Relaxed structures: PtPdZn4

Films of PtPdZn4 were cut with (100) or (110) faces. Each has the bulk's composition, and bare surfaces. Indices refer to the conventional cell of the ordered crystal (C2/m). The in-plane lattice was held at the bulk's, and all atoms relaxed.

PtPdZn4 (C2/m), relaxed in PBEsol:
{"group": "C2/m", "cell": {"a": 8.574, "b": 3.671, "c": 5.563, "beta": 108.79}, "sites": [["Pd", "2a", 0, 0, 0], ["Pt", "2c", 0, 0, 0.5], ["Zn", "4i", 0.1643, 0.5, 0.8319], ["Zn", "4i", 0.166, 0.5, 0.3328]]}

The (100) surface of PtPdZn4 (C2/m), 12.2 Å film, relaxed in r2SCAN:
18
Lattice="3.6786 0 0 0 5.6041 0 0 0 23.8139" pbc="T T F"
Zn 0 0.023 6.576
Zn 0 2.806 6.573
Pt 1.839 1.415 7.796
Pd 1.839 4.217 7.764
Zn 0 0.01 9.199
Zn 0 2.824 9.191
Zn 1.839 1.416 10.537
Zn 1.839 4.222 10.551
Pt 0 0.019 11.907
Pd 0 2.821 11.907
Zn 1.839 1.419 13.263
Zn 1.839 4.226 13.276
Zn 0 0.027 14.615
Zn 0 2.817 14.623
Pt 1.839 4.227 16.018
Pd 1.839 1.424 16.05
Zn 0 0.014 17.237
Zn 0 2.835 17.241

The (100) surface of PtPdZn4 (C2/m), 12.2 Å film, relaxed in PBEsol:
18
Lattice="3.6723 0 0 0 5.5628 0 0 0 23.8139" pbc="T T F"
Zn 0 0.023 6.605
Zn 0 2.79 6.602
Pt 1.836 1.406 7.822
Pd 1.836 4.188 7.793
Zn 0 0.011 9.215
Zn 0 2.805 9.21
Zn 1.836 1.407 10.547
Zn 1.836 4.19 10.558
Pt 0 0.018 11.907
Pd 0 2.8 11.907
Zn 1.836 1.41 13.256
Zn 1.836 4.192 13.267
Zn 0 0.026 14.598
Zn 0 2.795 14.604
Pd 1.836 1.412 16.021
Pt 1.836 4.194 15.992
Zn 0 0.014 17.209
Zn 0 2.81 17.212

The (110) surface of PtPdZn4 (C2/m), 13.4 Å film, relaxed in r2SCAN:
24
Lattice="5.6041 0.0017 0 -1.3904 4.4748 0 0 0 25.2784" pbc="T T F"
Zn 1.405 0.546 6.596
Zn 4.23 0.451 6.577
Pt 1.413 3.042 7.584
Pd 4.235 2.99 7.554
Zn 2.824 1.08 8.742
Zn 0.012 1.077 8.754
Zn 0.018 3.475 9.801
Zn 2.827 3.462 9.794
Pt 1.417 1.454 10.963
Pd 4.22 1.464 10.982
Zn 1.418 3.92 12.064
Zn 4.226 3.944 12.078
Zn 0.013 1.911 13.214
Zn 2.809 1.889 13.201
Pt 0.014 4.377 14.316
Pd 2.815 4.368 14.296
Zn 1.413 2.356 15.478
Zn 4.208 2.371 15.484
Zn -0.003 0.277 16.537
Zn 2.809 0.279 16.524
Pt 0.018 2.789 17.695
Pd 2.8 2.843 17.724
Zn 1.416 0.81 18.683
Zn 4.195 0.907 18.701

The (110) surface of PtPdZn4 (C2/m), 13.4 Å film, relaxed in PBEsol:
24
Lattice="5.5628 0.0006 0 -1.3809 4.4536 0 0 0 25.2784" pbc="T T F"
Zn 4.197 0.475 6.589
Zn 1.397 0.556 6.605
Pt 1.404 3.035 7.595
Pd 4.202 2.99 7.567
Zn 0.011 1.074 8.763
Zn 2.804 1.078 8.755
Zn 0.017 3.46 9.809
Zn 2.806 3.451 9.804
Pt 1.406 1.448 10.969
Pd 4.189 1.459 10.986
Zn 1.408 3.903 12.066
Zn 4.193 3.921 12.078
Zn 0.011 1.9 13.212
Zn 2.789 1.882 13.201
Pd 2.793 4.345 14.292
Pt 0.013 4.354 14.309
Zn 1.402 2.342 15.469
Zn 4.176 2.352 15.474
Zn -0.004 0.271 16.524
Zn 2.789 0.275 16.515
Pt 0.015 2.767 17.684
Pd 2.78 2.813 17.712
Zn 1.403 0.793 18.674
Zn 4.166 0.874 18.69
